Computed properties of Ni10AlIn5 (Immm)

Ni10AlIn5 was derived from Ni5Al3 (Cmmm) by replacing 83.3% of the Al by In in an ordered pattern.

The geometry is from r2SCAN (VASP, 450 eV cutoff) under symmetry constraints. Values from the machine-learned potential MACE-MPA-0 follow a separate relaxation.

Computing times, on virtual CPUs of a shared AMD EPYC server
Method | k-points | One run
r2SCAN (VASP) | 6×6×6 | 5.3 min on 16 CPUs
MACE-MPA-0 | n/a | under 1 s on 1 CPU
One run is the wall time to compute the 16-atom cell from scratch, at fixed geometry with those k-points, plus any analysis of its bands, orbitals and charges, which differs between methods.

The properties listed below are for a state with no moment on Ni. The density of states is a broadened average over interpolated bands, and can be 20% or more from the value at the Fermi level itself.

Method | Formation energy (eV/atom) | Volume per atom (Å³) | Bulk modulus (GPa) | Density of states within 0.4 eV of E_F (states/eV per atom)
r2SCAN | −0.145 | 13.54 | n/a | 0.57
MACE-MPA-0 | −0.139 | 13.98 | 131 | n/a

It has no band gap in r2SCAN, and the states at the Fermi level are mainly Ni d.

At 0 K, MACE-MPA-0 finds no imaginary vibration at the zone centre. Its r2SCAN energy of mixing from Ni5Al3 and Ni5In3 in the Cmmm structure is +10 meV/atom.

The crystal is orthorhombic (Immm). Its primitive cell in POSCAR format:
Ni10AlIn5
1.0
3.3862 -3.98 4.0184
3.3862 3.98 4.0184
-3.3862 3.98 4.0184
In Al Ni
5 1 10
Direct
0 0.5 0.5
0.5331 0.2175 0.7506
0.0319 0.2175 0.2494
0.9681 0.7825 0.7506
0.4669 0.7825 0.2494
0.5 0.5 0
0 0 0
0.5 0 0.5
0.7392 0.5031 0.7577
0.2608 0.4969 0.2423
0.2608 0.9815 0.7577
0.7392 0.0185 0.2423
0.2635 0.2826 0.9808
0.7365 0.2826 0.4539
0.2635 0.7174 0.5461
0.7365 0.7174 0.0192